YGaF6 (Fm-3m)

The starting structure is a calculated one from the Alexandria database (agm003269473).

HSE06: hybrid DFT (our DFT code), gave the structure
r2SCAN: meta-GGA DFT (our DFT code), relaxed for itself
SevenNet-l3i5: machine-learned potential, relaxed for itself
mBEEF: meta-GGA DFT (VASP), at the HSE06 geometry

Computing times, on virtual CPUs of a shared AMD EPYC server
Method | k-points | One run
HSE06 (our DFT code) | 5×5×5 | 29 s on 2 CPUs
HSE06 (VASP) | 3×3×3 | not given
r2SCAN (our DFT code) | 5×5×5 | 14 s on 1 CPU
mBEEF (VASP) | 5×5×5 | not given
r2SCAN+D3(BJ)-ATM (our DFT code) | 5×5×5 | 32 s on 1 CPU
HISS (our DFT code) | 3×3×3 | 26 s on 1 CPU
SevenNet-l3i5 | n/a | under 1 s on 1 CPU
One run is the wall time to compute the 8-atom cell from scratch, at fixed geometry with those k-points, plus any analysis of its bands, orbitals and charges, which differs between methods. Semilocal runs correct the energies, forces and stresses of HSE06 (VASP) and HISS (our DFT code) for a coarse k-mesh, and a single run's time leaves them out.

mBEEF is a meta-GGA that was fitted to molecules, solids and adsorption together. mBEEF typically makes a semiconductor's gap 0.5 eV too narrow.

data_YGaF6
_symmetry_space_group_name_H-M 'Fm-3m'
_symmetry_Int_Tables_number 225
_cell_length_a 8.121
_cell_length_b 8.121
_cell_length_c 8.121
_cell_angle_alpha 90
_cell_angle_beta 90
_cell_angle_gamma 90
loop_
_atom_site_label
_atom_site_fract_x
_atom_site_fract_y
_atom_site_fract_z
F1 0 0 0.2671
Ga1 0 0 0.5
Y1 0 0 0

Y has 6 F at 2.17 Å; Ga has 6 F at 1.89 Å.

Band gap (eV): HSE06 gives 9.00, r2SCAN gives 7.61, mBEEF gives 7.35
Formation energy (eV/atom): HSE06 gives −3.572, r2SCAN gives −3.657, SevenNet-l3i5 gives −3.415
Volume per atom (Å³): HSE06 gives 16.74, r2SCAN gives 16.68, SevenNet-l3i5 gives 17.34
Bulk modulus (GPa): SevenNet-l3i5 gives 91
Harmonic-mean electron mass (m_e): r2SCAN gives 0.605, mBEEF gives 0.616
Shear modulus (GPa): SevenNet-l3i5 gives 38
Debye temperature from elasticity (K): SevenNet-l3i5 gives 438
Highest TO phonon at Γ (cm⁻¹): SevenNet-l3i5 gives 635

In HSE06 the gap is direct; the valence edge is mainly F p; the conduction edge is mainly Ga s, F s and Y s.

At 0 K, PBEsol in our DFT code finds a vibration that is very soft or unstable.